Relaxed structures: V2FeNiSn2

One point defect at a time was put into V2FeNiSn2: Sn-on-V antisite; Ni vacancy; Sn vacancy. The perfect cell has 24 atoms. Its lattice was held, and the atoms relaxed.

A neutral Sn-on-V antisite in V2FeNiSn2 (I-42d), 24-atom cell, spin-polarized, relaxed in PBEsol:
24
Lattice="-2.8795 2.8795 5.7485 2.8795 -2.8795 5.7485 5.7591 5.7591 0" pbc="T T T"
Ni 2.9 2.896 0.009
Sn 1.48 1.446 1.361
Sn 4.279 4.326 1.459
Fe 5.758 2.889 2.88
Ni 2.885 5.753 2.882
Sn 4.378 1.392 4.3
Sn 1.44 1.496 4.284
V 4.308 4.216 4.347
Sn 7.204 4.3 4.317
Sn 1.432 4.398 4.306
Sn 4.266 7.154 4.321
Fe 2.953 2.933 5.796
Ni 5.722 5.715 5.777
Fe 2.874 8.625 5.754
V 1.523 -1.436 7.202
Sn 1.385 1.459 7.176
V 4.223 1.455 7.176
V 1.553 4.333 7.175
Sn 4.371 4.329 7.248
V 4.216 7.19 7.186
Fe 2.806 0.039 8.56
Ni 0.017 2.853 8.586
V 1.447 1.337 10.021
V 4.325 4.408 10.09

A neutral Ni vacancy in V2FeNiSn2 (I-42d), 24-atom cell, relaxed in PBEsol:
23
Lattice="-2.8795 2.8795 5.7485 2.8795 -2.8795 5.7485 5.7591 5.7591 0" pbc="T T T"
Sn 4.253 4.353 1.433
Sn 1.615 1.285 1.645
Fe 5.759 2.88 2.892
Sn 1.596 -1.268 4.156
Sn 4.163 1.268 4.156
V 4.38 4.179 4.328
Sn 1.469 4.392 4.266
Sn 4.29 7.126 4.266
V 1.358 1.607 4.457
Fe 2.905 -2.848 5.75
Ni 0.049 0.011 5.752
Ni 5.71 -0.011 5.752
Fe 2.854 2.848 5.75
V 1.592 -1.374 7.12
V 4.168 1.374 7.12
V 1.591 4.396 7.091
V 4.168 7.123 7.091
Sn 4.386 4.286 7.182
Sn 1.264 1.595 7.394
Fe 2.88 0 8.603
Ni 5.759 2.88 8.604
V 4.259 4.459 10.076
V 1.521 1.272 10.206

A neutral Sn vacancy in V2FeNiSn2 (I-42d), 24-atom cell, spin-polarized, relaxed in PBEsol:
23
Lattice="-2.8795 2.8795 5.7485 2.8795 -2.8795 5.7485 5.7591 5.7591 0" pbc="T T T"
Ni 2.91 2.848 0.093
Sn 1.36 1.262 1.34
Sn 4.471 4.434 1.32
Fe 0.011 2.81 2.902
Ni 2.972 5.734 2.904
Ni 2.847 -0.089 3.005
V 1.437 1.442 4.296
V 4.427 4.236 4.281
Sn 1.482 4.323 4.338
Sn 4.324 1.395 4.371
Sn 4.24 7.244 4.527
Fe 2.17 -2.136 5.024
Ni 0.154 -0.148 5.672
Fe 2.887 2.855 5.774
Sn 1.46 1.434 7.174
V 4.292 1.363 7.24
Sn 4.378 4.228 7.154
V 1.521 4.321 7.221
V 1.44 -1.349 7.291
V 4.446 6.972 7.568
Fe 2.954 5.738 8.698
V 1.462 1.417 9.985
V 4.266 4.413 9.976
